Relaxed structures: CaO

Biaxial strain was applied to CaO in the (110) plane. Positive strain is tensile. The atoms and the rest of the lattice relaxed, so that the only stress is the imposed one.

CaO (Fm-3m), relaxed in rVV10 (our DFT code):
{"group": "Fm-3m", "cell": {"a": 4.826}, "sites": [["Ca", "4a", 0, 0, 0], ["O", "4b", 0, 0, 0.5]]}

CaO (Fm-3m), relaxed in HSE12 (our DFT code):
{"group": "Fm-3m", "cell": {"a": 4.79}, "sites": [["Ca", "4a", 0, 0, 0], ["O", "4b", 0, 0, 0.5]]}

CaO (Fm-3m), -1.2% biaxial strain in the (110) plane, relaxed in HSE06 (our DFT code):
{"group": "Immm", "cell": {"a": 3.352, "b": 3.416, "c": 4.741}, "sites": [["Ca", "2a", 0, 0, 0], ["O", "2c", 0, 0, 0.5]]}

CaO (Fm-3m), -1.2% biaxial strain in the (110) plane, relaxed in PBEsol (VASP):
{"group": "Immm", "cell": {"a": 3.337, "b": 3.401, "c": 4.719}, "sites": [["Ca", "2a", 0, 0, 0], ["O", "2c", 0, 0, 0.5]]}

CaO (Fm-3m), -1.2% biaxial strain in the (110) plane, relaxed in r2SCAN (our DFT code):
{"group": "Immm", "cell": {"a": 3.35, "b": 3.414, "c": 4.737}, "sites": [["Ca", "2a", 0, 0, 0], ["O", "2c", 0, 0, 0.5]]}

CaO (Fm-3m), -1.2% biaxial strain in the (110) plane, relaxed in rVV10 (our DFT code):
{"group": "Immm", "cell": {"a": 3.372, "b": 3.436, "c": 4.768}, "sites": [["Ca", "2a", 0, 0, 0], ["O", "2c", 0, 0, 0.5]]}

CaO (Fm-3m), -1.2% biaxial strain in the (110) plane, relaxed in HSE12 (our DFT code):
{"group": "Immm", "cell": {"a": 3.346, "b": 3.41, "c": 4.732}, "sites": [["Ca", "2a", 0, 0, 0], ["O", "2c", 0, 0, 0.5]]}

CaO (Fm-3m), -2.4% biaxial strain in the (110) plane, relaxed in HSE06 (our DFT code):
{"group": "Immm", "cell": {"a": 3.311, "b": 3.441, "c": 4.683}, "sites": [["Ca", "2a", 0, 0, 0], ["O", "2c", 0, 0, 0.5]]}

CaO (Fm-3m), -2.4% biaxial strain in the (110) plane, relaxed in PBEsol (VASP):
{"group": "Immm", "cell": {"a": 3.296, "b": 3.427, "c": 4.661}, "sites": [["Ca", "2a", 0, 0, 0], ["O", "2c", 0, 0, 0.5]]}

CaO (Fm-3m), -2.4% biaxial strain in the (110) plane, relaxed in r2SCAN (our DFT code):
{"group": "Immm", "cell": {"a": 3.309, "b": 3.44, "c": 4.68}, "sites": [["Ca", "2a", 0, 0, 0], ["O", "2c", 0, 0, 0.5]]}

CaO (Fm-3m), -2.4% biaxial strain in the (110) plane, relaxed in rVV10 (our DFT code):
{"group": "Immm", "cell": {"a": 3.331, "b": 3.462, "c": 4.71}, "sites": [["Ca", "2a", 0, 0, 0], ["O", "2c", 0, 0, 0.5]]}

CaO (Fm-3m), -2.4% biaxial strain in the (110) plane, relaxed in HSE12 (our DFT code):
{"group": "Immm", "cell": {"a": 3.306, "b": 3.436, "c": 4.675}, "sites": [["Ca", "2a", 0, 0, 0], ["O", "2c", 0, 0, 0.5]]}

CaO (Fm-3m), -3.6% biaxial strain in the (110) plane, relaxed in HSE06 (our DFT code):
{"group": "Immm", "cell": {"a": 3.271, "b": 3.469, "c": 4.625}, "sites": [["Ca", "2a", 0, 0, 0], ["O", "2c", 0, 0, 0.5]]}

CaO (Fm-3m), -3.6% biaxial strain in the (110) plane, relaxed in PBEsol (VASP):
{"group": "Immm", "cell": {"a": 3.256, "b": 3.456, "c": 4.604}, "sites": [["Ca", "2a", 0, 0, 0], ["O", "2c", 0, 0, 0.5]]}

CaO (Fm-3m), -3.6% biaxial strain in the (110) plane, relaxed in r2SCAN (our DFT code):
{"group": "Immm", "cell": {"a": 3.268, "b": 3.468, "c": 4.622}, "sites": [["Ca", "2a", 0, 0, 0], ["O", "2c", 0, 0, 0.5]]}

CaO (Fm-3m), -3.6% biaxial strain in the (110) plane, relaxed in rVV10 (our DFT code):
{"group": "Immm", "cell": {"a": 3.29, "b": 3.49, "c": 4.652}, "sites": [["Ca", "2a", 0, 0, 0], ["O", "2c", 0, 0, 0.5]]}

CaO (Fm-3m), -3.6% biaxial strain in the (110) plane, relaxed in HSE12 (our DFT code):
{"group": "Immm", "cell": {"a": 3.265, "b": 3.463, "c": 4.617}, "sites": [["Ca", "2a", 0, 0, 0], ["O", "2c", 0, 0, 0.5]]}

CaO (Fm-3m), -3.6% biaxial strain in the (110) plane, other dimensions held, relaxed in HSE06 (our DFT code):
{"group": "Immm", "cell": {"a": 3.271, "b": 3.393, "c": 4.625}, "sites": [["Ca", "2a", 0, 0, 0], ["O", "2c", 0, 0, 0.5]]}

CaO (Fm-3m), -3.6% biaxial strain in the (110) plane, other dimensions held, relaxed in PBEsol (VASP):
{"group": "Immm", "cell": {"a": 3.256, "b": 3.377, "c": 4.604}, "sites": [["Ca", "2a", 0, 0, 0], ["O", "2c", 0, 0, 0.5]]}

CaO (Fm-3m), -3.6% biaxial strain in the (110) plane, other dimensions held, relaxed in r2SCAN (our DFT code):
{"group": "Immm", "cell": {"a": 3.268, "b": 3.39, "c": 4.622}, "sites": [["Ca", "2a", 0, 0, 0], ["O", "2c", 0, 0, 0.5]]}

CaO (Fm-3m), -3.6% biaxial strain in the (110) plane, other dimensions held, relaxed in rVV10 (our DFT code):
{"group": "Immm", "cell": {"a": 3.29, "b": 3.413, "c": 4.652}, "sites": [["Ca", "2a", 0, 0, 0], ["O", "2c", 0, 0, 0.5]]}

CaO (Fm-3m), -3.6% biaxial strain in the (110) plane, other dimensions held, relaxed in HSE12 (our DFT code):
{"group": "Immm", "cell": {"a": 3.265, "b": 3.387, "c": 4.617}, "sites": [["Ca", "2a", 0, 0, 0], ["O", "2c", 0, 0, 0.5]]}
